Crystal record: TaNb4Mo3As8 (P3m1)

This crystal was modelled from TaNb4Mo3N8 (P3m1; itself made from NbN by substitution) by replacing N by As.

How was it computed?
VASP relaxed the cell in PBE, with PBE PAW potentials (As, Nb_sv, Mo_sv, Ta_pv), a 520 eV cutoff, Gaussian smearing of 0.1 eV. A copy was also relaxed with the machine-learned potential PET-MAD-S 1.6.

Computing times, on virtual CPUs of a shared server
Method | k-points | One run
PBE (VASP) | 11×11×1 | 3.9 min on 4 CPUs
PET-MAD-S 1.6 | n/a | under 1 s on 1 CPU
One run is the wall time to compute the 16-atom cell from scratch, at fixed geometry with those k-points, plus any analysis of its bands, orbitals and charges, which differs between methods.

The density of states is a broadened average over interpolated bands, and can be 20% or more from the value at the Fermi level itself.

Where are the atoms?
The crystal is trigonal (P3m1). Its primitive cell in fractional coordinates:
a, b, c = 3.398, 3.398, 27.505 Å; α, β, γ = 90°, 90°, 120°
As 0.6667 0.3333 0.9961
As 0.6667 0.3333 0.1236
As 0.6667 0.3333 0.2513
As 0.6667 0.3333 0.379
As 0.6667 0.3333 0.5065
As 0.6667 0.3333 0.6271
As 0.6667 0.3333 0.7479
As 0.6667 0.3333 0.8684
Nb 0 0 0.0599
Nb 0 0 0.1875
Nb 0 0 0.3151
Nb 0 0 0.4426
Mo 0 0 0.5669
Mo 0 0 0.6875
Mo 0 0 0.8081
Ta 0 0 0.9324

What is known of its stability?
At 0 K, PET-MAD-S 1.6 finds no imaginary vibration in a supercell of 64 atoms.

What does the calculation predict?
Property | Method and value
Formation energy (eV/atom) | PBE gives −0.486, PET-MAD-S 1.6 gives −0.575
Volume per atom (Å³) | PBE gives 17.19, PET-MAD-S 1.6 gives 16.99
Bulk modulus (GPa) | PET-MAD-S 1.6 gives 160
Density of states within 0.4 eV of E_F (states/eV per atom) | PBE gives 0.39

It has no band gap in PBE, and the states at the Fermi level are mainly Mo d and Nb d.